Relaxed structures: Ti6CN5

In Ti6CN5, every Ti atom was replaced by V, Zr or Nb. Each began in the structure of Ti6CN5, and the atoms and the lattice relaxed within its symmetry.

Ti6CN5 (P-3m1), relaxed in LDA (VASP):
{"group": "P-3m1", "cell": {"a": 2.966, "c": 14.529}, "sites": [["C", "1a", 0, 0, 0], ["N", "1b", 0, 0, 0.5], ["N", "2d", "1/3", "2/3", 0.1693], ["N", "2d", "1/3", "2/3", 0.6656], ["Ti", "2c", 0, 0, 0.2521], ["Ti", "2d", "1/3", "2/3", 0.4168], ["Ti", "2d", "1/3", "2/3", 0.9163]]}

Ti6CN5 (P-3m1), relaxed in mBEEF (VASP):
{"group": "P-3m1", "cell": {"a": 2.999, "c": 14.699}, "sites": [["C", "1a", 0, 0, 0], ["N", "1b", 0, 0, 0.5], ["N", "2d", "1/3", "2/3", 0.17], ["N", "2d", "1/3", "2/3", 0.6654], ["Ti", "2c", 0, 0, 0.2525], ["Ti", "2d", "1/3", "2/3", 0.417], ["Ti", "2d", "1/3", "2/3", 0.9172]]}

Ti6CN5 (P-3m1), relaxed in r2SCAN+SOC (our DFT code):
{"group": "P-3m1", "cell": {"a": 3.004, "c": 14.722}, "sites": [["C", "1a", 0, 0, 0], ["N", "1b", 0, 0, 0.5], ["N", "2d", "1/3", "2/3", 0.1697], ["N", "2d", "1/3", "2/3", 0.6656], ["Ti", "2c", 0, 0, 0.2522], ["Ti", "2d", "1/3", "2/3", 0.4168], ["Ti", "2d", "1/3", "2/3", 0.9169]]}

V6CN5 (P-3m1), unstable to distortion according to a learned potential, relaxed in PBEsol (our DFT code):
{"group": "P-3m1", "cell": {"a": 2.884, "c": 14.161}, "sites": [["C", "1a", 0, 0, 0], ["N", "1b", 0, 0, 0.5], ["N", "2d", "1/3", "2/3", 0.1687], ["N", "2d", "1/3", "2/3", 0.6654], ["V", "2c", 0, 0, 0.2521], ["V", "2d", "1/3", "2/3", 0.4167], ["V", "2d", "1/3", "2/3", 0.9192]]}

V6CN5 (P-3m1), unstable to distortion according to a learned potential, relaxed in LDA (VASP):
{"group": "P-3m1", "cell": {"a": 2.871, "c": 14.087}, "sites": [["C", "1a", 0, 0, 0], ["N", "1b", 0, 0, 0.5], ["N", "2d", "1/3", "2/3", 0.1685], ["N", "2d", "1/3", "2/3", 0.6655], ["V", "2c", 0, 0, 0.2518], ["V", "2d", "1/3", "2/3", 0.4169], ["V", "2d", "1/3", "2/3", 0.9186]]}

V6CN5 (P-3m1), unstable to distortion according to a learned potential, relaxed in mBEEF (VASP):
{"group": "P-3m1", "cell": {"a": 2.902, "c": 14.256}, "sites": [["C", "1a", 0, 0, 0], ["N", "1b", 0, 0, 0.5], ["N", "2d", "1/3", "2/3", 0.1683], ["N", "2d", "1/3", "2/3", 0.6663], ["V", "2c", 0, 0, 0.251], ["V", "2d", "1/3", "2/3", 0.4163], ["V", "2d", "1/3", "2/3", 0.9191]]}

V6CN5 (P-3m1), unstable to distortion according to a learned potential, relaxed in r2SCAN+SOC (our DFT code):
{"group": "P-3m1", "cell": {"a": 2.903, "c": 14.257}, "sites": [["C", "1a", 0, 0, 0], ["N", "1b", 0, 0, 0.5], ["N", "2d", "1/3", "2/3", 0.1689], ["N", "2d", "1/3", "2/3", 0.6654], ["V", "2c", 0, 0, 0.2526], ["V", "2d", "1/3", "2/3", 0.4163], ["V", "2d", "1/3", "2/3", 0.9204]]}

V6CN5 (P-3m1), unstable to distortion according to a learned potential, relaxed in HSE06 (our DFT code):
{"group": "P-3m1", "cell": {"a": 2.907, "c": 13.954}, "sites": [["C", "1a", 0, 0, 0], ["N", "1b", 0, 0, 0.5], ["N", "2d", "1/3", "2/3", 0.17], ["N", "2d", "1/3", "2/3", 0.6656], ["V", "2c", 0, 0, 0.2597], ["V", "2d", "1/3", "2/3", 0.4086], ["V", "2d", "1/3", "2/3", 0.9229]]}

Zr6CN5 (P-3m1), relaxed in LDA (VASP):
{"group": "P-3m1", "cell": {"a": 3.22, "c": 15.74}, "sites": [["C", "1a", 0, 0, 0], ["N", "1b", 0, 0, 0.5], ["N", "2d", "1/3", "2/3", 0.1701], ["N", "2d", "1/3", "2/3", 0.6657], ["Zr", "2c", 0, 0, 0.2525], ["Zr", "2d", "1/3", "2/3", 0.4171], ["Zr", "2d", "1/3", "2/3", 0.9163]]}

Zr6CN5 (P-3m1), relaxed in mBEEF (VASP):
{"group": "P-3m1", "cell": {"a": 3.25, "c": 15.895}, "sites": [["C", "1a", 0, 0, 0], ["N", "1b", 0, 0, 0.5], ["N", "2d", "1/3", "2/3", 0.1708], ["N", "2d", "1/3", "2/3", 0.6659], ["Zr", "2c", 0, 0, 0.2528], ["Zr", "2d", "1/3", "2/3", 0.4169], ["Zr", "2d", "1/3", "2/3", 0.9174]]}

Zr6CN5 (P-3m1), relaxed in r2SCAN+SOC (our DFT code):
{"group": "P-3m1", "cell": {"a": 3.261, "c": 15.946}, "sites": [["C", "1a", 0, 0, 0], ["N", "1b", 0, 0, 0.5], ["N", "2d", "1/3", "2/3", 0.1706], ["N", "2d", "1/3", "2/3", 0.6658], ["Zr", "2c", 0, 0, 0.2527], ["Zr", "2d", "1/3", "2/3", 0.417], ["Zr", "2d", "1/3", "2/3", 0.917]]}

Zr6CN5 (P-3m1), relaxed in HSE06 (our DFT code):
{"group": "P-3m1", "cell": {"a": 3.245, "c": 15.853}, "sites": [["C", "1a", 0, 0, 0], ["N", "1b", 0, 0, 0.5], ["N", "2d", "1/3", "2/3", 0.1705], ["N", "2d", "1/3", "2/3", 0.6657], ["Zr", "2c", 0, 0, 0.2532], ["Zr", "2d", "1/3", "2/3", 0.4169], ["Zr", "2d", "1/3", "2/3", 0.9168]]}

Nb6CN5 (P-3m1), unstable to distortion according to a learned potential, relaxed in PBEsol (our DFT code):
{"group": "P-3m1", "cell": {"a": 3.103, "c": 15.259}, "sites": [["C", "1a", 0, 0, 0], ["N", "1b", 0, 0, 0.5], ["N", "2d", "1/3", "2/3", 0.1693], ["N", "2d", "1/3", "2/3", 0.6647], ["Nb", "2c", 0, 0, 0.2531], ["Nb", "2d", "1/3", "2/3", 0.4162], ["Nb", "2d", "1/3", "2/3", 0.9193]]}

Nb6CN5 (P-3m1), unstable to distortion according to a learned potential, relaxed in LDA (VASP):
{"group": "P-3m1", "cell": {"a": 3.11, "c": 15.299}, "sites": [["C", "1a", 0, 0, 0], ["N", "1b", 0, 0, 0.5], ["N", "2d", "1/3", "2/3", 0.1691], ["N", "2d", "1/3", "2/3", 0.6648], ["Nb", "2c", 0, 0, 0.2529], ["Nb", "2d", "1/3", "2/3", 0.4162], ["Nb", "2d", "1/3", "2/3", 0.9194]]}

Nb6CN5 (P-3m1), unstable to distortion according to a learned potential, relaxed in mBEEF (VASP):
{"group": "P-3m1", "cell": {"a": 3.123, "c": 15.196}, "sites": [["C", "1a", 0, 0, 0], ["N", "1b", 0, 0, 0.5], ["N", "2d", "1/3", "2/3", 0.1713], ["N", "2d", "1/3", "2/3", 0.665], ["Nb", "2c", 0, 0, 0.2569], ["Nb", "2d", "1/3", "2/3", 0.4124], ["Nb", "2d", "1/3", "2/3", 0.9221]]}

Nb6CN5 (P-3m1), unstable to distortion according to a learned potential, relaxed in r2SCAN+SOC (our DFT code):
{"group": "P-3m1", "cell": {"a": 3.128, "c": 15.357}, "sites": [["C", "1a", 0, 0, 0], ["N", "1b", 0, 0, 0.5], ["N", "2d", "1/3", "2/3", 0.1699], ["N", "2d", "1/3", "2/3", 0.6647], ["Nb", "2c", 0, 0, 0.2543], ["Nb", "2d", "1/3", "2/3", 0.4154], ["Nb", "2d", "1/3", "2/3", 0.9207]]}

Nb6CN5 (P-3m1), unstable to distortion according to a learned potential, relaxed in HSE06 (our DFT code):
{"group": "P-3m1", "cell": {"a": 3.126, "c": 15.104}, "sites": [["C", "1a", 0, 0, 0], ["N", "1b", 0, 0, 0.5], ["N", "2d", "1/3", "2/3", 0.1711], ["N", "2d", "1/3", "2/3", 0.6652], ["Nb", "2c", 0, 0, 0.2572], ["Nb", "2d", "1/3", "2/3", 0.4126], ["Nb", "2d", "1/3", "2/3", 0.9212]]}

Zr6CN5 (P-3m1), held on the lattice of Ti6CN5, relaxed in r2SCAN (our DFT code):
{"group": "P-3m1", "cell": {"a": 3.004, "c": 14.722}, "sites": [["C", "1a", 0, 0, 0], ["N", "1b", 0, 0, 0.5], ["N", "2d", "1/3", "2/3", 0.1696], ["N", "2d", "1/3", "2/3", 0.6658], ["Zr", "2c", 0, 0, 0.2522], ["Zr", "2d", "1/3", "2/3", 0.4171], ["Zr", "2d", "1/3", "2/3", 0.9158]]}

Zr6CN5 (P-3m1), held on the lattice of Ti6CN5, relaxed in PBEsol (our DFT code):
{"group": "P-3m1", "cell": {"a": 2.983, "c": 14.615}, "sites": [["C", "1a", 0, 0, 0], ["N", "1b", 0, 0, 0.5], ["N", "2d", "1/3", "2/3", 0.1693], ["N", "2d", "1/3", "2/3", 0.6657], ["Zr", "2c", 0, 0, 0.2521], ["Zr", "2d", "1/3", "2/3", 0.4171], ["Zr", "2d", "1/3", "2/3", 0.9156]]}

Zr6CN5 (P-3m1), held on the lattice of Ti6CN5, relaxed in LDA (VASP):
{"group": "P-3m1", "cell": {"a": 2.966, "c": 14.529}, "sites": [["C", "1a", 0, 0, 0], ["N", "1b", 0, 0, 0.5], ["N", "2d", "1/3", "2/3", 0.1692], ["N", "2d", "1/3", "2/3", 0.6658], ["Zr", "2c", 0, 0, 0.2521], ["Zr", "2d", "1/3", "2/3", 0.4171], ["Zr", "2d", "1/3", "2/3", 0.9155]]}

Zr6CN5 (P-3m1), held on the lattice of Ti6CN5, relaxed in mBEEF (VASP):
{"group": "P-3m1", "cell": {"a": 2.998, "c": 14.698}, "sites": [["C", "1a", 0, 0, 0], ["N", "1b", 0, 0, 0.5], ["N", "2d", "1/3", "2/3", 0.1696], ["N", "2d", "1/3", "2/3", 0.6658], ["Zr", "2c", 0, 0, 0.2522], ["Zr", "2d", "1/3", "2/3", 0.4171], ["Zr", "2d", "1/3", "2/3", 0.916]]}

Zr6CN5 (P-3m1), held on the lattice of Ti6CN5, relaxed in r2SCAN+SOC (our DFT code):
{"group": "P-3m1", "cell": {"a": 3.004, "c": 14.722}, "sites": [["C", "1a", 0, 0, 0], ["N", "1b", 0, 0, 0.5], ["N", "2d", "1/3", "2/3", 0.1696], ["N", "2d", "1/3", "2/3", 0.6658], ["Zr", "2c", 0, 0, 0.2522], ["Zr", "2d", "1/3", "2/3", 0.4171], ["Zr", "2d", "1/3", "2/3", 0.9158]]}

Zr6CN5 (P-3m1), held on the lattice of Ti6CN5, relaxed in HSE06 (our DFT code):
{"group": "P-3m1", "cell": {"a": 2.985, "c": 14.64}, "sites": [["C", "1a", 0, 0, 0], ["N", "1b", 0, 0, 0.5], ["N", "2d", "1/3", "2/3", 0.1695], ["N", "2d", "1/3", "2/3", 0.6657], ["Zr", "2c", 0, 0, 0.2525], ["Zr", "2d", "1/3", "2/3", 0.417], ["Zr", "2d", "1/3", "2/3", 0.9157]]}
